Orthorhombic Co3SiO5 from first principles

The starting structure is that of Cd3SiO5 (P4/nmm), with Cd replaced by Co.

Method
VASP relaxed the atoms and the lattice in PBE+U, with PBE PAW potentials (O, Si, Co), a 520 eV cutoff, Gaussian smearing of 0.05 eV, U = 3.32 eV on Co d and 4×4×5 k-points along the computed cell's own vectors. r2SCAN was run once at that geometry, with no U, from the same starting spins. The spins are collinear and spin–orbit coupling is left out, so no moment has an orbital part. An atom's moment is the part within a sphere round it, so the atoms' moments needn't add up to the cell's. In a test, such moments on V to Ni lay typically 0.2 to 0.4 μB from measured ordered moments. In a test, a search of spin orders like the one below ended with antiparallel spins for three in four known antiferromagnets, and with parallel ones for seven in eight ferromagnets.

Computing times, on virtual CPUs of a shared Intel Xeon server
Method | k-points | Work | Runs | Total CPU time
PBE+U (VASP) | 4×4×5 | 1 cell of 18 atoms, relaxed | 16 | 23 h
r2SCAN (VASP) | 4×4×5 | 1 cell of 18 atoms, fixed geometry | 1 | 88 min
A total includes any relaxation, mostly from another method's geometry, and further runs for band edges, spin states, other properties or references, whose cells and meshes can differ.

A machine-learned potential finds that the relaxed structure, once disturbed, distorts and gains about 8 meV per atom or more. The PBE+U formation energy is against the pure elements, each relaxed by the same method but with no U on Co. It includes the fitted corrections of Wang et al. (2021) that the Materials Project uses: −0.687 eV for each O and −1.638 eV for each Co. In a test on known compounds, such values lay typically 0.05 eV per atom from measured enthalpies, and over 0.18 in one case of ten. It doesn't show whether the crystal is stable against other compounds.

Structure
The crystal is orthorhombic (Pmn21). Its 18-atom cell in POSCAR format:
Co3SiO5
1.0
6.5398 0 0
0 6.7024 0
0 0 4.5089
O Si Co
10 2 6
Direct
0.9605 0.5 0.3403
0.4605 0 0.6597
0.2993 0.5 0.7815
0.6984 0.5 0.781
0.0015 0.1956 0.7759
0.0015 0.8044 0.7759
0.5015 0.3044 0.2241
0.1984 0 0.219
0.5015 0.6956 0.2241
0.7993 0 0.2185
0 0 0.9958
0.5 0.5 0.0042
0.999 0.5 0.9157
0.499 0 0.0843
0.2699 0.2313 0.5292
0.2699 0.7687 0.5292
0.7699 0.2687 0.4708
0.7699 0.7313 0.4708

Spin moments in μB, in the same order of atoms:
PBE+U: 0.00 0.00 0.08 0.00 0.03 0.03 −0.03 0.00 −0.03 −0.08 0.00 0.00 2.69 −2.69 2.71 2.71 −2.71 −2.71
r2SCAN: 0.00 0.00 0.10 0.00 0.03 0.03 −0.03 0.01 −0.03 −0.10 0.00 0.00 2.62 −2.62 2.66 2.66 −2.66 −2.66

Results
Property | Method and value
Net spin moment of the 18-atom cell | PBE+U gives 0.00 μB, r2SCAN gives 0.00 μB
Formation energy | PBE+U gives −1.899 eV/atom
Volume | PBE+U gives 10.98 Å³ per atom

In PBE+U the state given has antiparallel spins that cancel, and a gap at the computed k-points. Its spins started with sizes of 4 μB on Co. The crystal was first relaxed from a start with parallel spins, and two other patterns of signs were then tried at that geometry. The lower lay 209 meV per atom of Co below the first state, so it was relaxed in its turn and is the one given. The first had parallel spins, with a net moment of 18.00 μB for this cell. An order that wasn't tried may lie lower. The relaxation kept the symmetry of the atoms and their starting spins. Any distortions of under 0.02 Å were then averaged out. The crystal started in the space group P4/nmm and ended in Pmn21. That change may belong to this one state at 0 K, and need not be seen in a sample.